Relaxed structures: Ta3W

In Ta3W, every Ta atom was replaced by Ti, Zr, Nb or Hf. Each began in the structure of Ta3W, and the atoms and the lattice relaxed within its symmetry.

Ti3W (Immm), relaxed in r2SCAN:
{"group": "Immm", "cell": {"a": 3.213, "b": 4.557, "c": 9.138}, "sites": [["Ti", "2a", 0, 0, 0], ["Ti", "4j", 0, 0.5, 0.2262], ["W", "2c", 0, 0, 0.5]]}

Ti3W (Immm), relaxed in PBEsol:
{"group": "Immm", "cell": {"a": 3.18, "b": 4.528, "c": 8.984}, "sites": [["Ti", "2a", 0, 0, 0], ["Ti", "4j", 0, 0.5, 0.2296], ["W", "2c", 0, 0, 0.5]]}

Nb3W (Immm), relaxed in HSE06:
{"group": "Immm", "cell": {"a": 3.255, "b": 4.524, "c": 9.371}, "sites": [["Nb", "2a", 0, 0, 0], ["Nb", "4j", 0, 0.5, 0.2415], ["W", "2c", 0, 0, 0.5]]}

Hf3W (Immm), relaxed in r2SCAN:
{"group": "Immm", "cell": {"a": 3.414, "b": 4.839, "c": 9.909}, "sites": [["Hf", "2a", 0, 0, 0], ["Hf", "4j", 0, 0.5, 0.2189], ["W", "2c", 0, 0, 0.5]]}

Hf3W (Immm), relaxed in PBEsol:
{"group": "Immm", "cell": {"a": 3.373, "b": 4.802, "c": 9.791}, "sites": [["Hf", "2a", 0, 0, 0], ["Hf", "4j", 0, 0.5, 0.2213], ["W", "2c", 0, 0, 0.5]]}

Hf3W (Immm), held on the lattice of Ta3W, relaxed in r2SCAN:
{"group": "Immm", "cell": {"a": 3.256, "b": 4.625, "c": 9.263}, "sites": [["Hf", "2a", 0, 0, 0], ["Hf", "4j", 0, 0.5, 0.2284], ["W", "2c", 0, 0, 0.5]]}

Hf3W (Immm), held on the lattice of Ta3W, relaxed in PBEsol:
{"group": "Immm", "cell": {"a": 3.234, "b": 4.597, "c": 9.201}, "sites": [["Hf", "2a", 0, 0, 0], ["Hf", "4j", 0, 0.5, 0.2312], ["W", "2c", 0, 0, 0.5]]}
